Relaxed structures: IrCo3

Films of IrCo3 with (110) faces were cut to different thicknesses. Each has the bulk's composition, and bare surfaces. Indices refer to the conventional cell of the ordered crystal (Cmc21). On the hexagonal axes of the simpler crystal in which Co and Ir aren't told apart, (110) is of the type {11-22}. The in-plane lattice was held at the bulk's, and all atoms relaxed.

IrCo3 (Cmc21), spin-polarized, relaxed in PBE (VASP):
{"group": "Cmc2_1", "cell": {"a": 8.292, "b": 5.134, "c": 4.494}, "sites": [["Co", "4a", 0, 0.3789, 0.8339], ["Co", "8b", 0.2471, 0.3758, 0.165], ["Ir", "4a", 0, 0.1278, 0.3362]]}

The (110) surface of IrCo3 (Cmc21), 4.4 Å film, spin-polarized, relaxed in PBE (VASP):
8
Lattice="4.8763 0 0 0 4.4936 0 0 0 16.2494" pbc="T T F"
Ir 0.396 1.507 6.603
Co 2.848 0.739 6.677
Co 3.4 3.01 7.532
Co 0.952 3.731 7.53
Co 4.179 0.763 8.717
Co 1.751 1.484 8.719
Co 4.731 2.986 9.572
Ir 2.307 3.754 9.647

The (110) surface of IrCo3 (Cmc21), 8.7 Å film, spin-polarized, relaxed in PBE (VASP):
16
Lattice="4.8763 0 0 0 4.4936 0 0 0 20.6145" pbc="T T F"
Ir 0.353 1.504 6.561
Co 2.805 0.727 6.687
Co 3.419 3.013 7.538
Co 0.961 3.729 7.545
Co 4.182 0.74 8.683
Co 1.684 1.509 8.67
Co 4.806 3 9.721
Ir 2.35 3.754 9.722
Co 0.6 0.753 10.893
Ir 3.056 1.507 10.892
Co 1.224 2.987 11.932
Co 3.722 3.755 11.944
Co 1.987 0.766 13.076
Co 4.445 1.482 13.069
Co 2.601 2.974 13.928
Ir 0.177 3.75 14.053

The (110) surface of IrCo3 (Cmc21), 13.1 Å film, spin-polarized, relaxed in PBE (VASP):
24
Lattice="4.8763 0 0 0 4.4936 0 0 0 24.9796" pbc="T T F"
Ir 0.358 1.503 6.555
Co 2.809 0.722 6.684
Co 3.426 3.009 7.544
Co 0.965 3.725 7.545
Co 4.188 0.737 8.676
Co 1.683 1.506 8.664
Co 4.813 2.999 9.733
Ir 2.353 3.755 9.729
Co 0.592 0.747 10.884
Ir 3.049 1.512 10.872
Co 1.255 2.994 11.941
Co 3.724 3.754 11.952
Co 1.977 0.747 13.039
Co 4.385 1.507 13.027
Co 2.64 2.994 14.095
Ir 0.184 3.759 14.107
Co 3.296 0.752 15.247
Ir 0.879 1.508 15.251
Co 3.921 2.984 16.304
Co 1.55 3.752 16.315
Co 4.683 0.762 17.435
Co 2.267 1.478 17.435
Co 0.423 2.969 18.295
Ir 2.874 3.749 18.424
